Relaxed structures: Y2InN3

In Y2InN3 at 10 GPa, every In atom was replaced by Al or Ga. Each began in the structure of Y2InN3, and the atoms and the lattice relaxed at 10 GPa within its symmetry.

Y2AlN3 (P-3m1), at 10 GPa, relaxed in PBEsol:
{"group": "P-3m1", "cell": {"a": 3.23, "c": 7.783}, "sites": [["Al", "1b", 0, 0, 0.5], ["N", "1a", 0, 0, 0], ["N", "2d", "1/3", "2/3", 0.3614], ["Y", "2d", "1/3", "2/3", 0.8174]]}

Y2GaN3 (P-3m1), at 10 GPa, relaxed in PBEsol:
{"group": "P-3m1", "cell": {"a": 3.283, "c": 7.724}, "sites": [["Ga", "1b", 0, 0, 0.5], ["N", "1a", 0, 0, 0], ["N", "2d", "1/3", "2/3", 0.3554], ["Y", "2d", "1/3", "2/3", 0.8177]]}
